Relaxed structures: BaCaSn2O6

In BaCaSn2O6, every Sn atom was replaced by Zr, Nb or Hf. Each began in the structure of BaCaSn2O6, and the atoms and the lattice relaxed within its symmetry.

BaCaHf2O6 (P4/mmm), unstable to distortion according to a learned potential, relaxed in PBEsol (doubtful):
{"group": "P4/mmm", "cell": {"a": 4.115, "c": 8.227}, "sites": [["Ba", "1b", 0, 0, 0.5], ["Ca", "1a", 0, 0, 0], ["Hf", "2h", 0.5, 0.5, 0.2451], ["O", "1c", 0.5, 0.5, 0], ["O", "1d", 0.5, 0.5, 0.5], ["O", "4i", 0, 0.5, 0.2404]]}
